Relaxed structures: ZrTe2

Biaxial strain was applied to ZrTe2 in the (0001) plane. Positive strain is tensile. The atoms and the rest of the lattice relaxed, so that the only stress is the imposed one.

ZrTe2 (P-3m1), relaxed in optB88-vdW (CP2K):
{"group": "P-3m1", "cell": {"a": 4.012, "c": 6.827}, "sites": [["Te", "2d", "1/3", "2/3", 0.2628], ["Zr", "1a", 0, 0, 0]]}

ZrTe2 (P-3m1), +0.75% biaxial strain in the (0001) plane, relaxed in LDA (Quantum ESPRESSO):
{"group": "P-3m1", "cell": {"a": 3.875, "c": 6.453}, "sites": [["Te", "2d", "1/3", "2/3", 0.2774], ["Zr", "1a", 0, 0, 0]]}

ZrTe2 (P-3m1), +0.75% biaxial strain in the (0001) plane, relaxed in optB88-vdW (CP2K):
{"group": "P-3m1", "cell": {"a": 4.042, "c": 6.795}, "sites": [["Te", "2d", "1/3", "2/3", 0.2621], ["Zr", "1a", 0, 0, 0]]}

ZrTe2 (P-3m1), +1.5% biaxial strain in the (0001) plane, relaxed in LDA (Quantum ESPRESSO):
{"group": "P-3m1", "cell": {"a": 3.904, "c": 6.43}, "sites": [["Te", "2d", "1/3", "2/3", 0.2762], ["Zr", "1a", 0, 0, 0]]}

ZrTe2 (P-3m1), +1.5% biaxial strain in the (0001) plane, relaxed in optB88-vdW (CP2K):
{"group": "P-3m1", "cell": {"a": 4.072, "c": 6.766}, "sites": [["Te", "2d", "1/3", "2/3", 0.2613], ["Zr", "1a", 0, 0, 0]]}

ZrTe2 (P-3m1), +2.25% biaxial strain in the (0001) plane, relaxed in PBE+D3(BJ) (VASP):
{"group": "P-3m1", "cell": {"a": 3.963, "c": 6.472}, "sites": [["Te", "2d", "1/3", "2/3", 0.2756], ["Zr", "1a", 0, 0, 0]]}

ZrTe2 (P-3m1), +2.25% biaxial strain in the (0001) plane, relaxed in LDA (Quantum ESPRESSO):
{"group": "P-3m1", "cell": {"a": 3.932, "c": 6.407}, "sites": [["Te", "2d", "1/3", "2/3", 0.275], ["Zr", "1a", 0, 0, 0]]}

ZrTe2 (P-3m1), +2.25% biaxial strain in the (0001) plane, relaxed in r2SCAN+rVV10 (VASP):
{"group": "P-3m1", "cell": {"a": 4.082, "c": 6.641}, "sites": [["Te", "2d", "1/3", "2/3", 0.2606], ["Zr", "1a", 0, 0, 0]]}

ZrTe2 (P-3m1), +2.25% biaxial strain in the (0001) plane, relaxed in optB88-vdW (CP2K):
{"group": "P-3m1", "cell": {"a": 4.102, "c": 6.732}, "sites": [["Te", "2d", "1/3", "2/3", 0.2606], ["Zr", "1a", 0, 0, 0]]}

ZrTe2 (P-3m1), +2.25% biaxial strain in the (0001) plane, other dimensions held, relaxed in PBE+D3(BJ) (VASP):
{"group": "P-3m1", "cell": {"a": 3.963, "c": 6.535}, "sites": [["Te", "2d", "1/3", "2/3", 0.2736], ["Zr", "1a", 0, 0, 0]]}

ZrTe2 (P-3m1), +2.25% biaxial strain in the (0001) plane, other dimensions held, relaxed in LDA (Quantum ESPRESSO):
{"group": "P-3m1", "cell": {"a": 3.932, "c": 6.476}, "sites": [["Te", "2d", "1/3", "2/3", 0.2727], ["Zr", "1a", 0, 0, 0]]}

ZrTe2 (P-3m1), +2.25% biaxial strain in the (0001) plane, other dimensions held, relaxed in optB88-vdW (CP2K):
{"group": "P-3m1", "cell": {"a": 4.102, "c": 6.827}, "sites": [["Te", "2d", "1/3", "2/3", 0.2577], ["Zr", "1a", 0, 0, 0]]}
